Relaxed structures: Sn3Ge2

In Sn3Ge2, a fraction x of the Ge atoms was replaced by Si. Every composition used one cell of 10 atoms with 4 of these sites, and the atoms and the lattice relaxed.

Sn3Ge2 (R3m), relaxed in optPBE-vdW (VASP):
{"group": "R3m", "cell": {"a": 4.487, "c": 54.559}, "sites": [["Ge", "3a", 0, 0, 0.0997], ["Ge", "3a", 0, 0, 0.3028], ["Ge", "3a", 0, 0, 0.3489], ["Ge", "3a", 0, 0, 0.4981], ["Sn", "3a", 0, 0, 0.1493], ["Sn", "3a", 0, 0, 0.5475], ["Sn", "3a", 0, 0, 0.6977], ["Sn", "3a", 0, 0, 0.7509], ["Sn", "3a", 0, 0, 0.9011], ["Sn", "3a", 0, 0, 0.954]]}

Sn3Ge2 (R3m), relaxed in optB88-vdW (VASP):
{"group": "R3m", "cell": {"a": 4.477, "c": 54.399}, "sites": [["Ge", "3a", 0, 0, 0.5018], ["Ge", "3a", 0, 0, 0.651], ["Ge", "3a", 0, 0, 0.6974], ["Ge", "3a", 0, 0, 0.9003], ["Sn", "3a", 0, 0, 0.0462], ["Sn", "3a", 0, 0, 0.0989], ["Sn", "3a", 0, 0, 0.2492], ["Sn", "3a", 0, 0, 0.3022], ["Sn", "3a", 0, 0, 0.4524], ["Sn", "3a", 0, 0, 0.8506]]}

Sn3Ge2 (R3m), relaxed in r2SCAN+D3(BJ)-ATM (our DFT code):
{"group": "R3m", "cell": {"a": 4.392, "c": 53.532}, "sites": [["Ge", "3a", 0, 0, 0.5019], ["Ge", "3a", 0, 0, 0.6512], ["Ge", "3a", 0, 0, 0.6972], ["Ge", "3a", 0, 0, 0.9002], ["Sn", "3a", 0, 0, 0.046], ["Sn", "3a", 0, 0, 0.0987], ["Sn", "3a", 0, 0, 0.2492], ["Sn", "3a", 0, 0, 0.3023], ["Sn", "3a", 0, 0, 0.4526], ["Sn", "3a", 0, 0, 0.8507]]}

Sn3Ge2 (R3m), relaxed in HISS (our DFT code):
{"group": "R3m", "cell": {"a": 4.353, "c": 53.68}, "sites": [["Ge", "3a", 0, 0, 0.1003], ["Ge", "3a", 0, 0, 0.3027], ["Ge", "3a", 0, 0, 0.3484], ["Ge", "3a", 0, 0, 0.4987], ["Sn", "3a", 0, 0, 0.1495], ["Sn", "3a", 0, 0, 0.5478], ["Sn", "3a", 0, 0, 0.6981], ["Sn", "3a", 0, 0, 0.7507], ["Sn", "3a", 0, 0, 0.9008], ["Sn", "3a", 0, 0, 0.9531]]}

Sn3Ge2 (R3m), relaxed in HSE06 (our DFT code):
{"group": "R3m", "cell": {"a": 4.386, "c": 54.047}, "sites": [["Ge", "3a", 0, 0, 0.1003], ["Ge", "3a", 0, 0, 0.3027], ["Ge", "3a", 0, 0, 0.3484], ["Ge", "3a", 0, 0, 0.4987], ["Sn", "3a", 0, 0, 0.1495], ["Sn", "3a", 0, 0, 0.5478], ["Sn", "3a", 0, 0, 0.6981], ["Sn", "3a", 0, 0, 0.7507], ["Sn", "3a", 0, 0, 0.9007], ["Sn", "3a", 0, 0, 0.9531]]}

Sn6SiGe3 (R3m), relaxed in HISS (our DFT code):
{"group": "R3m", "cell": {"a": 4.339, "c": 53.321}, "sites": [["Ge", "3a", 0, 0, 0.5011], ["Ge", "3a", 0, 0, 0.6523], ["Ge", "3a", 0, 0, 0.9], ["Si", "3a", 0, 0, 0.6973], ["Sn", "3a", 0, 0, 0.046], ["Sn", "3a", 0, 0, 0.0987], ["Sn", "3a", 0, 0, 0.2497], ["Sn", "3a", 0, 0, 0.3025], ["Sn", "3a", 0, 0, 0.4519], ["Sn", "3a", 0, 0, 0.8505]]}

Sn6SiGe3 (R3m), relaxed in HSE06 (our DFT code):
{"group": "R3m", "cell": {"a": 4.37, "c": 53.772}, "sites": [["Ge", "3a", 0, 0, 0.5011], ["Ge", "3a", 0, 0, 0.6524], ["Ge", "3a", 0, 0, 0.9], ["Si", "3a", 0, 0, 0.6972], ["Sn", "3a", 0, 0, 0.046], ["Sn", "3a", 0, 0, 0.0986], ["Sn", "3a", 0, 0, 0.2497], ["Sn", "3a", 0, 0, 0.3025], ["Sn", "3a", 0, 0, 0.4519], ["Sn", "3a", 0, 0, 0.8506]]}

Sn3SiGe (R3m), relaxed in optPBE-vdW (VASP):
{"group": "R3m", "cell": {"a": 4.44, "c": 54.113}, "sites": [["Ge", "3a", 0, 0, 0.6964], ["Ge", "3a", 0, 0, 0.9001], ["Si", "3a", 0, 0, 0.5019], ["Si", "3a", 0, 0, 0.6513], ["Sn", "3a", 0, 0, 0.0458], ["Sn", "3a", 0, 0, 0.0988], ["Sn", "3a", 0, 0, 0.2494], ["Sn", "3a", 0, 0, 0.3029], ["Sn", "3a", 0, 0, 0.4532], ["Sn", "3a", 0, 0, 0.8501]]}

Sn3SiGe (R3m), relaxed in optB88-vdW (VASP):
{"group": "R3m", "cell": {"a": 4.429, "c": 53.945}, "sites": [["Ge", "3a", 0, 0, 0.6965], ["Ge", "3a", 0, 0, 0.9001], ["Si", "3a", 0, 0, 0.5019], ["Si", "3a", 0, 0, 0.6512], ["Sn", "3a", 0, 0, 0.0459], ["Sn", "3a", 0, 0, 0.0989], ["Sn", "3a", 0, 0, 0.2495], ["Sn", "3a", 0, 0, 0.3028], ["Sn", "3a", 0, 0, 0.4531], ["Sn", "3a", 0, 0, 0.8501]]}

Sn3SiGe (R3m), relaxed in r2SCAN+D3(BJ)-ATM (our DFT code):
{"group": "R3m", "cell": {"a": 4.35, "c": 53.239}, "sites": [["Ge", "3a", 0, 0, 0.1], ["Ge", "3a", 0, 0, 0.3035], ["Si", "3a", 0, 0, 0.3486], ["Si", "3a", 0, 0, 0.4984], ["Sn", "3a", 0, 0, 0.1497], ["Sn", "3a", 0, 0, 0.547], ["Sn", "3a", 0, 0, 0.6971], ["Sn", "3a", 0, 0, 0.7504], ["Sn", "3a", 0, 0, 0.9012], ["Sn", "3a", 0, 0, 0.9541]]}

Sn3SiGe (R3m), relaxed in HISS (our DFT code):
{"group": "R3m", "cell": {"a": 4.324, "c": 53.15}, "sites": [["Ge", "3a", 0, 0, 0.6967], ["Ge", "3a", 0, 0, 0.8997], ["Si", "3a", 0, 0, 0.5013], ["Si", "3a", 0, 0, 0.6516], ["Sn", "3a", 0, 0, 0.0465], ["Sn", "3a", 0, 0, 0.0992], ["Sn", "3a", 0, 0, 0.2496], ["Sn", "3a", 0, 0, 0.3027], ["Sn", "3a", 0, 0, 0.4528], ["Sn", "3a", 0, 0, 0.8501]]}

Sn3SiGe (R3m), relaxed in HSE06 (our DFT code):
{"group": "R3m", "cell": {"a": 4.353, "c": 53.529}, "sites": [["Ge", "3a", 0, 0, 0.1003], ["Ge", "3a", 0, 0, 0.3034], ["Si", "3a", 0, 0, 0.3484], ["Si", "3a", 0, 0, 0.4987], ["Sn", "3a", 0, 0, 0.15], ["Sn", "3a", 0, 0, 0.5472], ["Sn", "3a", 0, 0, 0.6973], ["Sn", "3a", 0, 0, 0.7505], ["Sn", "3a", 0, 0, 0.9008], ["Sn", "3a", 0, 0, 0.9535]]}

Sn6Si3Ge (R3m), relaxed in HISS (our DFT code):
{"group": "R3m", "cell": {"a": 4.31, "c": 52.944}, "sites": [["Ge", "3a", 0, 0, 0.348], ["Si", "3a", 0, 0, 0.1003], ["Si", "3a", 0, 0, 0.3028], ["Si", "3a", 0, 0, 0.4983], ["Sn", "3a", 0, 0, 0.1494], ["Sn", "3a", 0, 0, 0.547], ["Sn", "3a", 0, 0, 0.6981], ["Sn", "3a", 0, 0, 0.7513], ["Sn", "3a", 0, 0, 0.9009], ["Sn", "3a", 0, 0, 0.9538]]}

Sn6Si3Ge (R3m), relaxed in HSE06 (our DFT code):
{"group": "R3m", "cell": {"a": 4.337, "c": 53.242}, "sites": [["Ge", "3a", 0, 0, 0.348], ["Si", "3a", 0, 0, 0.1004], ["Si", "3a", 0, 0, 0.3028], ["Si", "3a", 0, 0, 0.4983], ["Sn", "3a", 0, 0, 0.1494], ["Sn", "3a", 0, 0, 0.547], ["Sn", "3a", 0, 0, 0.6981], ["Sn", "3a", 0, 0, 0.7514], ["Sn", "3a", 0, 0, 0.9009], ["Sn", "3a", 0, 0, 0.9539]]}

Sn3Si2 (R3m), relaxed in optPBE-vdW (VASP):
{"group": "R3m", "cell": {"a": 4.395, "c": 53.666}, "sites": [["Si", "3a", 0, 0, 0.5023], ["Si", "3a", 0, 0, 0.6518], ["Si", "3a", 0, 0, 0.696], ["Si", "3a", 0, 0, 0.9004], ["Sn", "3a", 0, 0, 0.0448], ["Sn", "3a", 0, 0, 0.0982], ["Sn", "3a", 0, 0, 0.2491], ["Sn", "3a", 0, 0, 0.3029], ["Sn", "3a", 0, 0, 0.4534], ["Sn", "3a", 0, 0, 0.8511]]}

Sn3Si2 (R3m), relaxed in optB88-vdW (VASP):
{"group": "R3m", "cell": {"a": 4.384, "c": 53.483}, "sites": [["Si", "3a", 0, 0, 0.0996], ["Si", "3a", 0, 0, 0.3039], ["Si", "3a", 0, 0, 0.3482], ["Si", "3a", 0, 0, 0.4978], ["Sn", "3a", 0, 0, 0.149], ["Sn", "3a", 0, 0, 0.5468], ["Sn", "3a", 0, 0, 0.6971], ["Sn", "3a", 0, 0, 0.7508], ["Sn", "3a", 0, 0, 0.9018], ["Sn", "3a", 0, 0, 0.9552]]}

Sn3Si2 (R3m), relaxed in r2SCAN+D3(BJ)-ATM (our DFT code):
{"group": "R3m", "cell": {"a": 4.317, "c": 52.83}, "sites": [["Si", "3a", 0, 0, 0.5019], ["Si", "3a", 0, 0, 0.6519], ["Si", "3a", 0, 0, 0.6963], ["Si", "3a", 0, 0, 0.9002], ["Sn", "3a", 0, 0, 0.0451], ["Sn", "3a", 0, 0, 0.0984], ["Sn", "3a", 0, 0, 0.2493], ["Sn", "3a", 0, 0, 0.3029], ["Sn", "3a", 0, 0, 0.453], ["Sn", "3a", 0, 0, 0.851]]}

Sn3Si2 (R3m), relaxed in HISS (our DFT code):
{"group": "R3m", "cell": {"a": 4.295, "c": 52.753}, "sites": [["Si", "3a", 0, 0, 0.1], ["Si", "3a", 0, 0, 0.3036], ["Si", "3a", 0, 0, 0.348], ["Si", "3a", 0, 0, 0.4983], ["Sn", "3a", 0, 0, 0.1492], ["Sn", "3a", 0, 0, 0.5471], ["Sn", "3a", 0, 0, 0.6973], ["Sn", "3a", 0, 0, 0.7508], ["Sn", "3a", 0, 0, 0.9013], ["Sn", "3a", 0, 0, 0.9544]]}

Sn3Si2 (R3m), relaxed in HSE06 (our DFT code):
{"group": "R3m", "cell": {"a": 4.32, "c": 53.051}, "sites": [["Si", "3a", 0, 0, 0.1], ["Si", "3a", 0, 0, 0.3037], ["Si", "3a", 0, 0, 0.348], ["Si", "3a", 0, 0, 0.4983], ["Sn", "3a", 0, 0, 0.1492], ["Sn", "3a", 0, 0, 0.5471], ["Sn", "3a", 0, 0, 0.6973], ["Sn", "3a", 0, 0, 0.7508], ["Sn", "3a", 0, 0, 0.9013], ["Sn", "3a", 0, 0, 0.9544]]}
